Relaxed structures: Sn3GeO4

Sheets with different numbers of (010) layers were taken from layered Sn3GeO4, stacked as in the bulk. Indices refer to the conventional cell of the ordered crystal (P21). Each sheet stands free in vacuum, and its atoms and in-plane lattice relaxed.

Sn3GeO4 (P21), relaxed in rev-vdW-DF2 (VASP):
{"group": "P2_1", "cell": {"a": 3.864, "b": 11.783, "c": 6.41, "beta": 90.23}, "sites": [["Ge", "2a", 0.1375, 0.0106, 0.248], ["O", "2a", 0.0337, 0.6665, 0.7554], ["O", "2a", 0.0581, 0.671, 0.2578], ["O", "2a", 0.3862, 0.0561, 0.9996], ["O", "2a", 0.4388, 0.0527, 0.4859], ["Sn", "2a", 0.0828, 0.995, 0.7357], ["Sn", "2a", 0.2661, 0.2379, 0.9873], ["Sn", "2a", 0.3731, 0.7271, 0.5138]]}

A sheet of Sn3GeO4 (P21), 1 layer, relaxed in rev-vdW-DF2 (VASP):
8
Lattice="6.4761 0.0016 0 -0.0142 3.8469 0 0 0 15.8621" pbc="T T F"
Sn 4.76 0.347 6.477
Ge 1.606 0.522 6.685
O -0.003 1.481 7.244
O 3.138 1.69 7.206
O 1.575 3.718 8.54
O 4.796 3.614 8.554
Sn 3.145 2.429 9.233
Sn 6.386 1.001 9.337

A sheet of Sn3GeO4 (P21), 2 layers, relaxed in rev-vdW-DF2 (VASP):
16
Lattice="6.4584 0.0018 0 -0.014 3.8287 0 0 0 21.7516" pbc="T T F"
Sn 4.755 0.333 6.435
Ge 1.602 0.518 6.646
O -0.001 1.489 7.191
O 3.136 1.688 7.151
O 4.788 3.612 8.526
O 1.573 3.715 8.511
Sn 3.142 2.407 9.188
Sn 6.367 1.042 9.3
Sn 1.695 3.503 12.41
Ge 4.833 3.295 12.609
O 3.31 2.137 13.141
O 6.446 2.345 13.161
O 4.875 0.123 14.463
O 1.656 0.224 14.502
Sn 3.31 1.409 15.172
Sn 0.07 2.804 15.263
